Relaxed structures: TbAl4

Biaxial strain was applied to TbAl4 in the (001) plane. Positive strain is tensile. Indices refer to the conventional cell of the ordered crystal (Imma). The atoms and the rest of the lattice relaxed, so that the only stress is the imposed one.

TbAl4 (Imma), spin-polarized, relaxed in PBEsol:
{"group": "Imma", "cell": {"a": 4.394, "b": 6.159, "c": 13.616}, "sites": [["Al", "4b", 0, 0, 0.5], ["Al", "4e", 0, 0.25, 0.1125], ["Al", "8h", 0, 0.0294, 0.3016], ["Tb", "4e", 0, 0.25, 0.8881]]}

TbAl4 (Imma), -1% biaxial strain in the (001) plane, spin-polarized, relaxed in PBEsol:
{"group": "Imma", "cell": {"a": 4.35, "b": 6.098, "c": 13.689}, "sites": [["Al", "4b", 0, 0, 0.5], ["Al", "4e", 0, 0.25, 0.1123], ["Al", "8h", 0, 0.0271, 0.3019], ["Tb", "4e", 0, 0.25, 0.8891]]}

TbAl4 (Imma), -2% biaxial strain in the (001) plane, spin-polarized, relaxed in PBEsol:
{"group": "Imma", "cell": {"a": 4.306, "b": 6.036, "c": 13.773}, "sites": [["Al", "4b", 0, 0, 0.5], ["Al", "4e", 0, 0.25, 0.1119], ["Al", "8h", 0, 0.0247, 0.3021], ["Tb", "4e", 0, 0.25, 0.8902]]}

TbAl4 (Imma), -3% biaxial strain in the (001) plane, spin-polarized, relaxed in PBEsol:
{"group": "Imma", "cell": {"a": 4.262, "b": 5.975, "c": 13.857}, "sites": [["Al", "4b", 0, 0, 0.5], ["Al", "4e", 0, 0.25, 0.8885], ["Al", "8h", 0, 0.0224, 0.6976], ["Tb", "4e", 0, 0.25, 0.1088]]}

TbAl4 (Imma), -3% biaxial strain in the (001) plane, other dimensions held, spin-polarized, relaxed in PBEsol:
{"group": "Imma", "cell": {"a": 4.262, "b": 5.975, "c": 13.616}, "sites": [["Al", "4b", 0, 0, 0.5], ["Al", "4e", 0, 0.25, 0.8885], ["Al", "8h", 0, 0.0238, 0.6978], ["Tb", "4e", 0, 0.25, 0.1098]]}
